Relaxed structures: Pt3Sn

Biaxial strain was applied to Pt3Sn in the (001) plane. Positive strain is tensile. The atoms and the rest of the lattice relaxed, so that the only stress is the imposed one.

Pt3Sn (Pm-3m), -1% biaxial strain in the (001) plane, relaxed in r2SCAN:
{"group": "P4/mmm", "cell": {"a": 3.985, "c": 4.077}, "sites": [["Pt", "1c", 0.5, 0.5, 0], ["Pt", "2e", 0, 0.5, 0.5], ["Sn", "1a", 0, 0, 0]]}

Pt3Sn (Pm-3m), -1% biaxial strain in the (001) plane, relaxed in PBEsol:
{"group": "P4/mmm", "cell": {"a": 3.966, "c": 4.058}, "sites": [["Pt", "1c", 0.5, 0.5, 0], ["Pt", "2e", 0, 0.5, 0.5], ["Sn", "1a", 0, 0, 0]]}

Pt3Sn (Pm-3m), -1% biaxial strain in the (001) plane, relaxed in r2SCAN+SOC:
{"group": "P4/mmm", "cell": {"a": 3.983, "c": 4.074}, "sites": [["Pt", "1c", 0.5, 0.5, 0], ["Pt", "2e", 0, 0.5, 0.5], ["Sn", "1a", 0, 0, 0]]}

Pt3Sn (Pm-3m), +1% biaxial strain in the (001) plane, relaxed in r2SCAN:
{"group": "P4/mmm", "cell": {"a": 4.065, "c": 3.975}, "sites": [["Pt", "1c", 0.5, 0.5, 0], ["Pt", "2e", 0, 0.5, 0.5], ["Sn", "1a", 0, 0, 0]]}

Pt3Sn (Pm-3m), +1% biaxial strain in the (001) plane, relaxed in PBEsol:
{"group": "P4/mmm", "cell": {"a": 4.046, "c": 3.956}, "sites": [["Pt", "1c", 0.5, 0.5, 0], ["Pt", "2e", 0, 0.5, 0.5], ["Sn", "1a", 0, 0, 0]]}

Pt3Sn (Pm-3m), +1% biaxial strain in the (001) plane, relaxed in r2SCAN+SOC:
{"group": "P4/mmm", "cell": {"a": 4.064, "c": 3.973}, "sites": [["Pt", "1c", 0.5, 0.5, 0], ["Pt", "2e", 0, 0.5, 0.5], ["Sn", "1a", 0, 0, 0]]}

Pt3Sn (Pm-3m), +2% biaxial strain in the (001) plane, relaxed in r2SCAN:
{"group": "P4/mmm", "cell": {"a": 4.106, "c": 3.924}, "sites": [["Pt", "1c", 0.5, 0.5, 0], ["Pt", "2e", 0, 0.5, 0.5], ["Sn", "1a", 0, 0, 0]]}

Pt3Sn (Pm-3m), +2% biaxial strain in the (001) plane, relaxed in PBEsol:
{"group": "P4/mmm", "cell": {"a": 4.086, "c": 3.904}, "sites": [["Pt", "1c", 0.5, 0.5, 0], ["Pt", "2e", 0, 0.5, 0.5], ["Sn", "1a", 0, 0, 0]]}

Pt3Sn (Pm-3m), +2% biaxial strain in the (001) plane, relaxed in r2SCAN+SOC:
{"group": "P4/mmm", "cell": {"a": 4.104, "c": 3.924}, "sites": [["Pt", "1c", 0.5, 0.5, 0], ["Pt", "2e", 0, 0.5, 0.5], ["Sn", "1a", 0, 0, 0]]}

Pt3Sn (Pm-3m), +2% biaxial strain in the (001) plane, other dimensions held, relaxed in r2SCAN:
{"group": "P4/mmm", "cell": {"a": 4.106, "c": 4.025}, "sites": [["Pt", "1c", 0.5, 0.5, 0], ["Pt", "2e", 0, 0.5, 0.5], ["Sn", "1a", 0, 0, 0]]}

Pt3Sn (Pm-3m), +2% biaxial strain in the (001) plane, other dimensions held, relaxed in PBEsol:
{"group": "P4/mmm", "cell": {"a": 4.086, "c": 4.006}, "sites": [["Pt", "1c", 0.5, 0.5, 0], ["Pt", "2e", 0, 0.5, 0.5], ["Sn", "1a", 0, 0, 0]]}

Pt3Sn (Pm-3m), +2% biaxial strain in the (001) plane, other dimensions held, relaxed in r2SCAN+SOC:
{"group": "P4/mmm", "cell": {"a": 4.104, "c": 4.024}, "sites": [["Pt", "1c", 0.5, 0.5, 0], ["Pt", "2e", 0, 0.5, 0.5], ["Sn", "1a", 0, 0, 0]]}
